Computed properties of ZrTi3B8 (P6/mmm)

This crystal was derived from ZrB2 (P6/mmm) by replacing 75% of the Zr by Nb in an ordered pattern, then replacing Nb by Ti.

We optimised the atoms and lattice with plane-wave r2SCAN in our DFT code, keeping the symmetry. For comparison we relaxed it with the machine-learned potential PET-OMat-S.

Computing times, on virtual CPUs of a shared Intel Xeon (Granite Rapids) server
Method | k-points | One run
r2SCAN (our DFT code) | 6×6×10 | 57 s on 1 CPU
r2SCAN (VASP) | 6×6×10 | not given
revTPSS (VASP) | 6×6×10 | not given
PET-OMat-S | n/a | under 1 s on 1 CPU
One run is the wall time to compute the 12-atom cell from scratch, at fixed geometry with those k-points, plus any analysis of its bands, orbitals and charges, which differs between methods.

The density of states is a broadened average over interpolated bands, and can be 20% or more from the value at the Fermi level itself.

The crystal is hexagonal (P6/mmm). Its primitive cell in extended XYZ format, in Å:
12
Lattice="6.1277 0 0 -3.0638 5.3067 0 0 0 3.3222" pbc="T T T"
B 0 1.803 1.661
B 1.502 4.405 1.661
B -1.502 4.405 1.661
B 3.064 1.769 1.661
B 1.562 0.902 1.661
B 3.064 3.504 1.661
B 0 3.538 1.661
B 4.566 0.902 1.661
Zr 0 0 0
Ti 1.532 2.653 0
Ti -1.532 2.653 0
Ti 3.064 0 0

Property | Method and value
Formation energy (eV/atom) | r2SCAN gives −1.074, PET-OMat-S gives −0.998
Volume per atom (Å³) | r2SCAN gives 9.00, PET-OMat-S gives 9.04
Bulk modulus (GPa) | PET-OMat-S gives 243
Density of states within 0.4 eV of E_F (states/eV per atom) | r2SCAN gives 0.12

It has no band gap in r2SCAN, and the states at the Fermi level are mainly Ti d.

At 0 K, PET-OMat-S finds no imaginary vibration in a supercell of 24 atoms.